Relaxed structures: InAlNSb

One point defect at a time was put into InAlNSb: N vacancy; Al interstitial. The perfect cell has 28 atoms. Its lattice was held, and the atoms relaxed.

A neutral N vacancy in InAlNSb (R3m), 28-atom cell, relaxed in PBE (VASP):
{"group": "R3", "cell": {"a": 10.435, "c": 19.844}, "sites": [["Al", "3a", 0, 0, 0.8559], ["Al", "9b", 0.0467, 0.8099, 0.5731], ["Al", "9b", 0.1464, 0.4257, 0.9053], ["In", "3a", 0, 0, 0.4496], ["In", "9b", 0.0459, 0.8114, 0.1135], ["In", "9b", 0.1311, 0.4122, 0.4541], ["N", "9b", 0.0345, 0.8094, 0.4793], ["N", "9b", 0.1477, 0.4405, 0.8119], ["Sb", "3a", 0, 0, 0.3058], ["Sb", "9b", 0.0381, 0.8314, 0.9656], ["Sb", "9b", 0.1396, 0.4217, 0.3067]]}

A neutral Al interstitial in InAlNSb (R3m), 28-atom cell, relaxed in PBE (VASP):
29
Lattice="1.972 -5.6928 6.6145 3.9441 4.5542 6.6145 -5.9161 1.1386 6.6145" pbc="T T T"
In -0.018 -0.017 0.271
Sb 0.001 -2.013 4.063
Sb 2.093 1.189 4.095
In 0.148 -2.764 6.762
In -2.323 1.486 6.816
In 2.201 1.311 7.019
N -4.048 0.017 7.428
N 2.032 -3.552 7.635
N 2.037 3.549 7.564
Al -0.171 0.336 7.766
N -0.395 -1.368 8.429
Al -1.635 -2.716 8.967
Al -3.883 0.097 9.272
Al 4.158 0.241 9.429
Al -1.918 3.535 9.371
Al 1.846 3.484 9.408
Al 1.924 -3.538 9.496
Al 0.055 -0.834 10.182
Sb -0.057 1.926 10.378
Sb -0.332 -4.409 10.581
Sb 2.502 -1.299 10.838
Sb -2.409 -1.177 11.059
In 0.032 2.307 13.312
In 1.924 -1.1 13.615
In -2.059 -0.958 13.859
N 1.908 1.091 13.934
N -0.123 -2.024 14.132
N -1.811 1.309 14.182
Sb 0.294 0.197 17.252
